Relaxed structures: CdS

A uniaxial stress strained CdS along [0001]. Positive strain is tensile. The atoms and the rest of the lattice relaxed, so that the only stress is the imposed one.

CdS (P63mc), relaxed in optB88-vdW (VASP):
{"group": "P6_3mc", "cell": {"a": 4.182, "c": 6.827}, "sites": [["Cd", "2b", "1/3", "2/3", 0.9997], ["S", "2b", "1/3", "2/3", 0.3753]]}

CdS (P63mc), +1% uniaxial strain along [0001], relaxed in optB88-vdW (VASP):
{"group": "P6_3mc", "cell": {"a": 4.169, "c": 6.895}, "sites": [["Cd", "2b", "1/3", "2/3", 0.0012], ["S", "2b", "1/3", "2/3", 0.3738]]}

CdS (P63mc), +1% uniaxial strain along [0001], relaxed in r2SCAN+D3(BJ) (GPAW):
{"group": "P6_3mc", "cell": {"a": 4.126, "c": 6.798}, "sites": [["Cd", "2b", "1/3", "2/3", 0.0007], ["S", "2b", "1/3", "2/3", 0.3743]]}

CdS (P63mc), +2% uniaxial strain along [0001], relaxed in optB88-vdW (VASP):
{"group": "P6_3mc", "cell": {"a": 4.156, "c": 6.963}, "sites": [["Cd", "2b", "1/3", "2/3", 0.0025], ["S", "2b", "1/3", "2/3", 0.3725]]}

CdS (P63mc), +2% uniaxial strain along [0001], relaxed in r2SCAN+D3(BJ) (GPAW):
{"group": "P6_3mc", "cell": {"a": 4.112, "c": 6.865}, "sites": [["Cd", "2b", "1/3", "2/3", 0.0022], ["S", "2b", "1/3", "2/3", 0.3728]]}

CdS (P63mc), +3% uniaxial strain along [0001], relaxed in r2SCAN (VASP):
{"group": "P6_3mc", "cell": {"a": 4.128, "c": 6.977}, "sites": [["Cd", "2b", "1/3", "2/3", 0.0033], ["S", "2b", "1/3", "2/3", 0.3717]]}

CdS (P63mc), +3% uniaxial strain along [0001], relaxed in PBEsol (Quantum ESPRESSO):
{"group": "P6_3mc", "cell": {"a": 4.085, "c": 6.911}, "sites": [["Cd", "2b", "1/3", "2/3", 0.0034], ["S", "2b", "1/3", "2/3", 0.3716]]}

CdS (P63mc), +3% uniaxial strain along [0001], relaxed in optB88-vdW (VASP):
{"group": "P6_3mc", "cell": {"a": 4.143, "c": 7.032}, "sites": [["Cd", "2b", "1/3", "2/3", 0.0039], ["S", "2b", "1/3", "2/3", 0.3711]]}

CdS (P63mc), +3% uniaxial strain along [0001], relaxed in r2SCAN+D3(BJ) (GPAW):
{"group": "P6_3mc", "cell": {"a": 4.098, "c": 6.932}, "sites": [["Cd", "2b", "1/3", "2/3", 0.0036], ["S", "2b", "1/3", "2/3", 0.3714]]}

CdS (P63mc), +3% uniaxial strain along [0001], other dimensions held, relaxed in r2SCAN (VASP):
{"group": "P6_3mc", "cell": {"a": 4.168, "c": 6.977}, "sites": [["Cd", "2b", "1/3", "2/3", 0.0021], ["S", "2b", "1/3", "2/3", 0.3729]]}

CdS (P63mc), +3% uniaxial strain along [0001], other dimensions held, relaxed in PBEsol (Quantum ESPRESSO):
{"group": "P6_3mc", "cell": {"a": 4.124, "c": 6.911}, "sites": [["Cd", "2b", "1/3", "2/3", 0.0023], ["S", "2b", "1/3", "2/3", 0.3727]]}

CdS (P63mc), +3% uniaxial strain along [0001], other dimensions held, relaxed in optB88-vdW (VASP):
{"group": "P6_3mc", "cell": {"a": 4.182, "c": 7.032}, "sites": [["Cd", "2b", "1/3", "2/3", 0.0027], ["S", "2b", "1/3", "2/3", 0.3723]]}

CdS (P63mc), +3% uniaxial strain along [0001], other dimensions held, relaxed in r2SCAN+D3(BJ) (GPAW):
{"group": "P6_3mc", "cell": {"a": 4.14, "c": 6.932}, "sites": [["Cd", "2b", "1/3", "2/3", 0.0024], ["S", "2b", "1/3", "2/3", 0.3726]]}
